Relaxed structures: MgYAl4

In MgYAl4, every Mg atom was replaced by Li, Zn or In. Each began in the structure of MgYAl4, and the atoms and the lattice relaxed within its symmetry.

MgYAl4 (P-3m1), relaxed in SCAN (VASP):
{"group": "P-3m1", "cell": {"a": 5.529, "c": 8.729}, "sites": [["Al", "1a", 0, 0, 0], ["Al", "1b", 0, 0, 0.5], ["Al", "6i", 0.1717, 0.3434, 0.7478], ["Mg", "2d", "1/3", "2/3", 0.4431], ["Y", "2d", "1/3", "2/3", 0.0691]]}

LiYAl4 (P-3m1), relaxed in PBEsol (our DFT code):
{"group": "P-3m1", "cell": {"a": 5.485, "c": 8.742}, "sites": [["Al", "1a", 0, 0, 0], ["Al", "1b", 0, 0, 0.5], ["Al", "6i", 0.1713, 0.3425, 0.7489], ["Li", "2d", "1/3", "2/3", 0.4434], ["Y", "2d", "1/3", "2/3", 0.0731]]}

LiYAl4 (P-3m1), relaxed in SCAN (VASP):
{"group": "P-3m1", "cell": {"a": 5.51, "c": 8.752}, "sites": [["Al", "1a", 0, 0, 0], ["Al", "1b", 0, 0, 0.5], ["Al", "6i", 0.1717, 0.3433, 0.7483], ["Li", "2d", "1/3", "2/3", 0.4437], ["Y", "2d", "1/3", "2/3", 0.0743]]}

ZnYAl4 (P-3m1), unstable to distortion according to a learned potential, relaxed in PBEsol (our DFT code):
{"group": "P-3m1", "cell": {"a": 5.532, "c": 8.367}, "sites": [["Al", "1a", 0, 0, 0], ["Al", "1b", 0, 0, 0.5], ["Al", "6i", 0.1734, 0.3468, 0.743], ["Y", "2d", "1/3", "2/3", 0.0718], ["Zn", "2d", "1/3", "2/3", 0.4442]]}

ZnYAl4 (P-3m1), unstable to distortion according to a learned potential, relaxed in SCAN (VASP):
{"group": "P-3m1", "cell": {"a": 5.563, "c": 8.323}, "sites": [["Al", "1a", 0, 0, 0], ["Al", "1b", 0, 0, 0.5], ["Al", "6i", 0.1744, 0.3488, 0.7412], ["Y", "2d", "1/3", "2/3", 0.0713], ["Zn", "2d", "1/3", "2/3", 0.4416]]}

InYAl4 (P-3m1), relaxed in PBEsol (our DFT code):
{"group": "P-3m1", "cell": {"a": 5.633, "c": 8.567}, "sites": [["Al", "1a", 0, 0, 0], ["Al", "1b", 0, 0, 0.5], ["Al", "6i", 0.1714, 0.3429, 0.7518], ["In", "2d", "1/3", "2/3", 0.4406], ["Y", "2d", "1/3", "2/3", 0.0692]]}

InYAl4 (P-3m1), relaxed in SCAN (VASP):
{"group": "P-3m1", "cell": {"a": 5.687, "c": 8.468}, "sites": [["Al", "1a", 0, 0, 0], ["Al", "1b", 0, 0, 0.5], ["Al", "6i", 0.173, 0.346, 0.7495], ["In", "2d", "1/3", "2/3", 0.4392], ["Y", "2d", "1/3", "2/3", 0.0679]]}

ZnYAl4 (P-3m1), held on the lattice of MgYAl4, relaxed in r2SCAN (our DFT code):
{"group": "P-3m1", "cell": {"a": 5.52, "c": 8.749}, "sites": [["Al", "1a", 0, 0, 0], ["Al", "1b", 0, 0, 0.5], ["Al", "6i", 0.1716, 0.3432, 0.7433], ["Y", "2d", "1/3", "2/3", 0.0727], ["Zn", "2d", "1/3", "2/3", 0.4462]]}

ZnYAl4 (P-3m1), held on the lattice of MgYAl4, relaxed in PBEsol (our DFT code):
{"group": "P-3m1", "cell": {"a": 5.508, "c": 8.717}, "sites": [["Al", "1a", 0, 0, 0], ["Al", "1b", 0, 0, 0.5], ["Al", "6i", 0.1718, 0.3436, 0.7445], ["Y", "2d", "1/3", "2/3", 0.0726], ["Zn", "2d", "1/3", "2/3", 0.4453]]}

ZnYAl4 (P-3m1), held on the lattice of MgYAl4, relaxed in SCAN (VASP):
{"group": "P-3m1", "cell": {"a": 5.529, "c": 8.729}, "sites": [["Al", "1a", 0, 0, 0], ["Al", "1b", 0, 0, 0.5], ["Al", "6i", 0.1725, 0.345, 0.7425], ["Y", "2d", "1/3", "2/3", 0.0726], ["Zn", "2d", "1/3", "2/3", 0.4429]]}
